Relaxed structures: WTi2Si2C5

Hydrostatic pressure was applied to WTi2Si2C5. The atoms and the lattice relaxed at each pressure.

WTi2Si2C5 (R3m), relaxed in PBEsol (VASP):
{"group": "R3m", "cell": {"a": 3.164, "c": 40.913}, "sites": [["C", "3a", 0, 0, 0.1981], ["C", "3a", 0, 0, 0.3994], ["C", "3a", 0, 0, 0.6011], ["C", "3a", 0, 0, 0.8039], ["C", "3a", 0, 0, 0.995], ["Si", "3a", 0, 0, 0.1521], ["Si", "3a", 0, 0, 0.9487], ["Ti", "3a", 0, 0, 0.3481], ["Ti", "3a", 0, 0, 0.5507], ["W", "3a", 0, 0, 0.7529]]}

WTi2Si2C5 (R3m), at 2.5 GPa, relaxed in r2SCAN (VASP):
{"group": "R3m", "cell": {"a": 3.167, "c": 40.849}, "sites": [["C", "3a", 0, 0, 0.198], ["C", "3a", 0, 0, 0.3994], ["C", "3a", 0, 0, 0.6012], ["C", "3a", 0, 0, 0.8042], ["C", "3a", 0, 0, 0.9949], ["Si", "3a", 0, 0, 0.1521], ["Si", "3a", 0, 0, 0.9487], ["Ti", "3a", 0, 0, 0.3479], ["Ti", "3a", 0, 0, 0.5506], ["W", "3a", 0, 0, 0.7529]]}

WTi2Si2C5 (R3m), at 2.5 GPa, relaxed in PBEsol (VASP):
{"group": "R3m", "cell": {"a": 3.151, "c": 40.76}, "sites": [["C", "3a", 0, 0, 0.005], ["C", "3a", 0, 0, 0.196], ["C", "3a", 0, 0, 0.3989], ["C", "3a", 0, 0, 0.6007], ["C", "3a", 0, 0, 0.8019], ["Si", "3a", 0, 0, 0.0513], ["Si", "3a", 0, 0, 0.8479], ["Ti", "3a", 0, 0, 0.4492], ["Ti", "3a", 0, 0, 0.6519], ["W", "3a", 0, 0, 0.247]]}

WTi2Si2C5 (R3m), at 5 GPa, relaxed in r2SCAN (VASP):
{"group": "R3m", "cell": {"a": 3.154, "c": 40.706}, "sites": [["C", "3a", 0, 0, 0.0052], ["C", "3a", 0, 0, 0.1958], ["C", "3a", 0, 0, 0.3988], ["C", "3a", 0, 0, 0.6007], ["C", "3a", 0, 0, 0.802], ["Si", "3a", 0, 0, 0.0513], ["Si", "3a", 0, 0, 0.8478], ["Ti", "3a", 0, 0, 0.4493], ["Ti", "3a", 0, 0, 0.6521], ["W", "3a", 0, 0, 0.2471]]}

WTi2Si2C5 (R3m), at 5 GPa, relaxed in PBEsol (VASP):
{"group": "R3m", "cell": {"a": 3.138, "c": 40.617}, "sites": [["C", "3a", 0, 0, 0.0051], ["C", "3a", 0, 0, 0.1959], ["C", "3a", 0, 0, 0.3989], ["C", "3a", 0, 0, 0.6008], ["C", "3a", 0, 0, 0.8019], ["Si", "3a", 0, 0, 0.0514], ["Si", "3a", 0, 0, 0.8479], ["Ti", "3a", 0, 0, 0.4492], ["Ti", "3a", 0, 0, 0.6519], ["W", "3a", 0, 0, 0.247]]}

WTi2Si2C5 (R3m), at 7.5 GPa, relaxed in r2SCAN (VASP):
{"group": "R3m", "cell": {"a": 3.142, "c": 40.571}, "sites": [["C", "3a", 0, 0, 0.198], ["C", "3a", 0, 0, 0.3992], ["C", "3a", 0, 0, 0.6012], ["C", "3a", 0, 0, 0.8043], ["C", "3a", 0, 0, 0.9948], ["Si", "3a", 0, 0, 0.1522], ["Si", "3a", 0, 0, 0.9487], ["Ti", "3a", 0, 0, 0.348], ["Ti", "3a", 0, 0, 0.5507], ["W", "3a", 0, 0, 0.753]]}

WTi2Si2C5 (R3m), at 7.5 GPa, relaxed in PBEsol (VASP):
{"group": "R3m", "cell": {"a": 3.126, "c": 40.482}, "sites": [["C", "3a", 0, 0, 0.0051], ["C", "3a", 0, 0, 0.1959], ["C", "3a", 0, 0, 0.3989], ["C", "3a", 0, 0, 0.601], ["C", "3a", 0, 0, 0.8019], ["Si", "3a", 0, 0, 0.0514], ["Si", "3a", 0, 0, 0.8479], ["Ti", "3a", 0, 0, 0.4491], ["Ti", "3a", 0, 0, 0.6519], ["W", "3a", 0, 0, 0.2469]]}

WTi2Si2C5 (R3m), at 10 GPa, relaxed in r2SCAN (VASP):
{"group": "R3m", "cell": {"a": 3.13, "c": 40.441}, "sites": [["C", "3a", 0, 0, 0.198], ["C", "3a", 0, 0, 0.3991], ["C", "3a", 0, 0, 0.6012], ["C", "3a", 0, 0, 0.8044], ["C", "3a", 0, 0, 0.9948], ["Si", "3a", 0, 0, 0.1522], ["Si", "3a", 0, 0, 0.9487], ["Ti", "3a", 0, 0, 0.348], ["Ti", "3a", 0, 0, 0.5508], ["W", "3a", 0, 0, 0.753]]}

WTi2Si2C5 (R3m), at 10 GPa, relaxed in PBEsol (VASP):
{"group": "R3m", "cell": {"a": 3.114, "c": 40.353}, "sites": [["C", "3a", 0, 0, 0.1981], ["C", "3a", 0, 0, 0.3989], ["C", "3a", 0, 0, 0.6011], ["C", "3a", 0, 0, 0.8042], ["C", "3a", 0, 0, 0.9948], ["Si", "3a", 0, 0, 0.1521], ["Si", "3a", 0, 0, 0.9486], ["Ti", "3a", 0, 0, 0.3481], ["Ti", "3a", 0, 0, 0.5509], ["W", "3a", 0, 0, 0.7531]]}
